Crystal record: HfZrSiN3 (I4mm)

HfZrSiN3 was modelled from HfZrTiN3 (I4mm; itself made from TiN by substitution) by replacing Ti by Si.

Method
We optimised the atoms and lattice with plane-wave PBEsol, keeping the symmetry. For comparison we relaxed it with the machine-learned potential PET-OMAD-S.

Computing times, on virtual CPUs of a shared Intel Xeon (Granite Rapids) server
Method | k-points | One run
PBEsol | 12×12×12 | 76 s on 1 CPU
r2SCAN | 12×12×12 | 1.9 min on 2 CPUs
PET-OMAD-S | n/a | under 1 s on 1 CPU
One run is the wall time to compute the 6-atom cell from scratch, at fixed geometry with those k-points, plus any analysis of its bands, orbitals and charges, which differs between methods.

A machine-learned potential finds that this structure, once disturbed, distorts and gains at least 103 meV per atom. The plasma energy is the unscreened one, from the bands' slopes on the Fermi surface, which was sampled on a fine grid of its own, and not on the k-mesh. It is not the plasmon's energy, which is shifted by transitions between bands. Among metals that have been measured, Drude fits to optical data mostly come within 10% of such values for simple and noble metals. They are up to about 40% lower for transition metals and their compounds, and lower still for strongly correlated ones. The mean over directions is a root mean square, and can be far from the value in any one direction: here the values in the basal plane and along c differ by a factor of up to 2.4. Spin-orbit coupling can matter with Hf: in tests on metals with 5d elements, it lowered the plasma energy by 5% typically and 17% at most. The product ρλ of resistivity and mean free path follows from the Fermi surface alone, which was sampled on a fine grid of its own, and not on the k-mesh. It assumes one mean free path λ for all electrons, and gives neither ρ nor λ by itself. The smaller it is, the less resistivity a thin film's or wire's surfaces add. As a guide to real films it is rough: among metals that have been measured, fits to resistivity against thickness match it for some, and are larger for most, at times tenfold. The mean over directions is a harmonic one, and can be far from the value in any one direction: here the values in the basal plane and along c differ by a factor of up to 4.9. Spin-orbit coupling can matter with Hf: in tests on W and Pt, it raised ρλ by 10 to 25%.

Structure
The crystal is tetragonal (I4mm). Its primitive cell in extended XYZ format, in Å:
6
Lattice="0 -3.1003 0 -3.1003 0 0 1.5502 -1.5502 -6.6065" pbc="T T T"
N 0 -3.1 -1.802
N -1.55 -1.55 -4.803
N 0 -3.1 -6.592
Si 0 -3.1 -0.004
Zr -1.55 -1.55 -2.249
Hf 0 -3.1 -4.37

Properties
Method | Formation energy (eV/atom) | Volume per atom (Å³) | Drude plasma energy (mean over directions), in eV | Resistivity times mean free path, ρλ (mean over directions), in 10⁻¹⁶ Ω m²
PBEsol | −1.197 | 10.58 | 4.42 | 20.2
PET-OMAD-S | −1.239 | 10.56 | n/a | n/a

It has no band gap in PBEsol, and the states at the Fermi level are mainly Zr d and Hf d.

Stability
At 0 K, PBEsol finds it unstable, with imaginary vibration at the zone centre (down to 378i cm⁻¹).